MgCuZn2 (P4/mmm)

MgCuZn2 was built from AgCuZn2 (P4/mmm) by replacing Ag by Mg.

The geometry is from r2SCAN (our DFT code, 500 eV cutoff) under symmetry constraints. Values from PBEsol (our DFT code) follow a separate relaxation.

Computing times, on virtual CPUs of a shared AMD EPYC server
Method | k-points | One run
r2SCAN (our DFT code) | 12×12×6 | 34 s on 1 CPU
PBEsol (our DFT code) | 12×12×6 | 24 s on 1 CPU
HLE17 (VASP) | 12×12×6 | not given
SCAN (VASP) | 12×12×6 | not given
HSE06 (our DFT code) | 10×10×5 | 50 s on 2 CPUs
HSE03 (our DFT code) | 10×10×5 | 47 s on 2 CPUs
One run is the wall time to compute the 4-atom cell from scratch, at fixed geometry with those k-points, plus any analysis of its bands, orbitals and charges, which differs between methods.

A machine-learned potential finds that this structure, once disturbed, distorts and gains at least 10 meV per atom. The plasma energy is the unscreened one, from the bands' slopes on the Fermi surface, which was sampled on a fine grid of its own, and not on the k-mesh. It is not the plasmon's energy, which is shifted by transitions between bands. Among metals that have been measured, Drude fits to optical data mostly come within 10% of such values for simple and noble metals. They are up to about 40% lower for transition metals and their compounds, and lower still for strongly correlated ones. The mean over directions is a root mean square. The product ρλ of resistivity and mean free path follows from the Fermi surface alone, which was sampled on a fine grid of its own, and not on the k-mesh. It assumes one mean free path λ for all electrons, and gives neither ρ nor λ by itself. The smaller it is, the less resistivity a thin film's or wire's surfaces add. As a guide to real films it is rough: among metals that have been measured, fits to resistivity against thickness match it for some, and are larger for most, at times tenfold. The mean over directions is a harmonic one.

data_MgCuZn2
_symmetry_space_group_name_H-M 'P4/mmm'
_symmetry_Int_Tables_number 123
_cell_length_a 3.099
_cell_length_b 3.099
_cell_length_c 6.095
_cell_angle_alpha 90
_cell_angle_beta 90
_cell_angle_gamma 90
loop_
_atom_site_label
_atom_site_fract_x
_atom_site_fract_y
_atom_site_fract_z
Cu1 0 0 0
Zn1 0.5 0.5 0.2148
Mg1 0 0 0.5

Method | Formation energy (eV/atom) | Volume per atom (Å³) | Drude plasma energy (mean over directions), in eV | Resistivity times mean free path, ρλ (mean over directions), in 10⁻¹⁶ Ω m²
r2SCAN | −0.073 | 14.63 | 8.02 | 10.1
PBEsol | −0.066 | 14.57 | 7.86 | 9.9

It has no band gap in r2SCAN. It has none in HSE06 or HSE03 either.

At 0 K, PBEsol finds no imaginary vibration at the zone centre, though the machine-learned potential PET-OMAD-S finds it unstable, with imaginary vibration in a supercell of 16 atoms (down to 50i cm⁻¹).